Crystal record: Sb10S3 (R-3m)

Sb10S3 was built from Sb10Te3 (R-3m) by replacing Te by S.

VASP relaxed the cell in PBE+D3(BJ), with PBE PAW potentials (S, Sb), a 370 eV cutoff, Gaussian smearing of 0.1 eV.

Computing times, on virtual CPUs of a shared server
Method | k-points | Work | Runs | Total CPU time
PBE+D3(BJ) (VASP) | 8×8×8 | 4 cells of 13 atoms, relaxed | 35 | 3.9 h
r2SCAN+rVV10 (VASP) | 8×8×8 | 4 cells of 13 atoms, fixed geometry | 15 | 11 h
This crystal was computed as one of a series. A total includes any relaxation, mostly from another method's geometry, and further runs for band edges, spin states, other properties or references, whose cells and meshes can differ.

A machine-learned potential finds that this structure, once disturbed, distorts and gains at least 9 meV per atom. The formation energy's elemental references include the S8 molecule.

The crystal is trigonal (R-3m). Its primitive cell in POSCAR format:
Sb10S3
1.0
2.0929 3.625 0
-2.0929 3.625 0
0 -2.4167 23.1332
Sb S
10 3
Direct
0.6894 0.6894 0.0681
0.3106 0.3106 0.9319
0.0714 0.0714 0.2141
0.9286 0.9286 0.7859
0.7611 0.7611 0.2834
0.2389 0.2389 0.7166
0.4607 0.4607 0.3822
0.5393 0.5393 0.6178
0.1505 0.1505 0.4515
0.8495 0.8495 0.5485
0 0 0
0.3749 0.3749 0.1246
0.6251 0.6251 0.8754

Formation energy (eV/atom): PBE+D3(BJ) gives −0.111
Volume per atom (Å³): PBE+D3(BJ) gives 27.00

It has no band gap in PBE+D3(BJ).